Relaxed structures: Ti3In2Se6

Films of Ti3In2Se6 with (010) faces were cut to different thicknesses. Each has the bulk's composition, and bare surfaces. Indices refer to the conventional cell of the ordered crystal (C2/m). The in-plane lattice was held at the bulk's, and all atoms relaxed.

The (010) surface of Ti3In2Se6 (C2/m), 5.3 Å film, relaxed in r2SCAN:
11
Lattice="8.0324 -0.018 0 -1.6327 6.0556 0 0 0 16.6087" pbc="T T F"
In -0.816 3.028 6.2
Se 2.259 1.521 6.37
Se 4.141 4.517 6.37
Ti 4.016 -0.009 6.972
Se 5.394 1.663 8.304
Ti 3.2 3.019 8.304
Se 1.006 4.375 8.304
Ti 4.016 -0.009 9.636
Se 2.259 1.521 10.239
Se 4.141 4.517 10.239
In -0.816 3.028 10.408

The (010) surface of Ti3In2Se6 (C2/m), 5.3 Å film, relaxed in PBEsol:
11
Lattice="7.9258 0.0006 0 -1.5972 5.9265 0 0 0 16.6087" pbc="T T F"
In -0.799 2.963 6.242
Se 2.207 1.512 6.358
Se 4.121 4.415 6.358
Ti 3.963 0 6.965
Se 5.341 1.617 8.304
Ti 3.164 2.964 8.304
Se 0.988 4.31 8.304
Ti 3.963 0 9.643
Se 2.207 1.512 10.25
Se 4.121 4.415 10.25
In -0.799 2.963 10.367

The (010) surface of Ti3In2Se6 (C2/m), 10.6 Å film, relaxed in r2SCAN:
22
Lattice="8.0324 -0.018 0 -1.6327 6.0556 0 0 0 21.9279" pbc="T T F"
Se 2.352 1.461 6.156
Se 4.048 4.577 6.156
In -0.816 3.028 6.35
Ti 4.016 -0.009 7.037
Ti 3.2 3.019 7.993
Se 5.339 1.555 8.347
Se 1.061 4.482 8.347
Se 2.049 1.637 9.95
Se 4.351 4.401 9.95
Ti 4.016 -0.009 10.171
In -0.816 3.028 10.455
In 0 0 11.473
Ti 3.2 3.019 11.757
Se 5.167 1.373 11.978
Se 1.232 4.665 11.978
Se 1.877 1.454 13.581
Se 4.522 4.583 13.581
Ti 4.016 -0.009 13.935
Ti 3.2 3.019 14.891
In 0 0 15.578
Se 4.864 1.549 15.772
Se 1.535 4.489 15.772

The (010) surface of Ti3In2Se6 (C2/m), 10.6 Å film, relaxed in PBEsol:
22
Lattice="7.9258 0.0006 0 -1.5972 5.9265 0 0 0 21.9279" pbc="T T F"
Se 2.283 1.46 6.245
Se 4.046 4.467 6.245
In -0.799 2.963 6.436
Ti 3.963 0 7.075
Ti 3.164 2.964 8.129
Se 5.292 1.514 8.407
Se 1.037 4.413 8.407
Se 1.97 1.594 9.977
Se 4.359 4.333 9.977
Ti 3.963 0 10.203
In -0.799 2.963 10.389
In 0 0 11.539
Ti 3.164 2.964 11.724
Se 5.157 1.37 11.951
Se 1.171 4.557 11.951
Se 1.835 1.449 13.521
Se 4.493 4.478 13.521
Ti 3.963 0 13.799
Ti 3.164 2.964 14.853
In 0 0 15.492
Se 4.845 1.503 15.683
Se 1.484 4.424 15.683

The (010) surface of Ti3In2Se6 (C2/m), 16.0 Å film, relaxed in r2SCAN:
33
Lattice="8.0324 -0.018 0 -1.6327 6.0556 0 0 0 27.2471" pbc="T T F"
Se 2.312 1.466 6.132
Se 4.088 4.571 6.132
In -0.816 3.028 6.254
Ti 4.016 -0.009 6.957
Ti 3.2 3.019 7.945
Se 5.328 1.556 8.261
Se 1.072 4.481 8.261
Se 2.033 1.631 9.935
Se 4.366 4.406 9.935
Ti 4.016 -0.009 10.074
In -0.816 3.028 10.247
Ti 3.2 3.019 11.742
In 0 0 11.778
Se 5.21 1.407 11.839
Se 1.19 4.631 11.839
Ti 4.016 -0.009 13.624
Se 2.005 1.621 13.624
Se 4.395 4.417 13.624
Se 5.21 1.407 15.408
Se 1.19 4.631 15.408
In 0 0 15.469
Ti 3.2 3.019 15.505
In -0.816 3.028 17
Ti 4.016 -0.009 17.173
Se 2.033 1.631 17.312
Se 4.366 4.406 17.312
Se 5.328 1.556 18.986
Se 1.072 4.481 18.986
Ti 3.2 3.019 19.302
Ti 4.016 -0.009 20.29
In -0.816 3.028 20.993
Se 2.312 1.466 21.116
Se 4.088 4.571 21.116

The (010) surface of Ti3In2Se6 (C2/m), 16.0 Å film, relaxed in PBEsol:
33
Lattice="7.9258 0.0006 0 -1.5972 5.9265 0 0 0 27.2471" pbc="T T F"
Se 2.248 1.466 6.267
Se 4.081 4.461 6.267
In -0.799 2.963 6.424
Ti 3.963 0 7.041
Ti 3.164 2.964 8.133
Se 5.276 1.503 8.386
Se 1.053 4.424 8.386
Se 1.967 1.596 10.02
Se 4.362 4.331 10.02
Ti 3.963 0 10.196
In -0.799 2.963 10.288
In 0 0 11.829
Ti 3.164 2.964 11.805
Se 5.193 1.403 11.888
Se 1.135 4.524 11.888
Ti 3.963 0 13.624
Se 1.934 1.586 13.624
Se 4.394 4.341 13.624
In 0 0 15.418
Se 5.193 1.403 15.359
Ti 3.164 2.964 15.442
Se 1.135 4.524 15.359
In -0.799 2.963 16.96
Ti 3.963 0 17.051
Se 1.967 1.596 17.227
Se 4.362 4.331 17.227
Se 5.276 1.503 18.861
Se 1.053 4.424 18.861
Ti 3.164 2.964 19.114
Ti 3.963 0 20.206
In -0.799 2.963 20.823
Se 2.248 1.466 20.98
Se 4.081 4.461 20.98
